Crystal record: Ag2Bi2Se3S (Imm2)

Ag2Bi2Se3S was derived from NaBiS2 (I41/amd) by replacing 75% of the S by Se in an ordered pattern, then replacing Na by Ag.

How was it computed?
VASP relaxed the cell in LDA, with PBE PAW potentials (S, Se, Ag, Bi_d), a 520 eV cutoff, Gaussian smearing of 0.02 eV. That geometry also served for LAK (VASP). A copy was also relaxed with the machine-learned potential PET-MAD-S 1.6 and PBE (GPAW).

Computing times, on virtual CPUs of a shared server
Method | k-points | One run
LDA (VASP) | 6×6×6 | not given
PBE (GPAW) | 6×6×6 | 4 min on 2 CPUs
LAK (VASP) | 6×6×6 | not given
PET-MAD-S 1.6 | n/a | under 1 s on 1 CPU
One run is the wall time to compute the 8-atom cell from scratch, at fixed geometry with those k-points, plus any analysis of its bands, orbitals and charges, which differs between methods.

A machine-learned potential finds that this structure, once disturbed, distorts and gains at least 33 meV per atom. Spin-orbit coupling is left out of the properties listed below, though the crystal holds Bi. The formation energy's elemental references include the S8 molecule.

What does the calculation predict?
Property | LDA | PET-MAD-S 1.6 | LAK | PBE
Band gap (eV) | 0.00 | n/a | 0.27 | 0.11
Formation energy (eV/atom) | −0.207 | −0.285 | n/a | n/a
Volume per atom (Å³) | 22.72 | 24.42 | n/a | 24.78

It has no band gap in LDA.

What is known of its stability?
At 0 K, PET-MAD-S 1.6 finds it unstable, with imaginary vibration at the zone centre (down to 67i cm⁻¹).

Where are the atoms?
The crystal is orthorhombic (Imm2). Its primitive cell in fractional coordinates:
a, b, c = 6.92, 6.92, 6.92 Å; α, β, γ = 131.12°, 131.99°, 70.94°
Ag 0.992 0.992 0
Ag 0.751 0.251 0.5
Se 0.5092 0.0092 0.5
Se 0.9921 0.4921 0.5
Se 0.2434 0.2434 0
S 0.754 0.754 0
Bi 0.252 0.752 0.5
Bi 0.5063 0.5063 0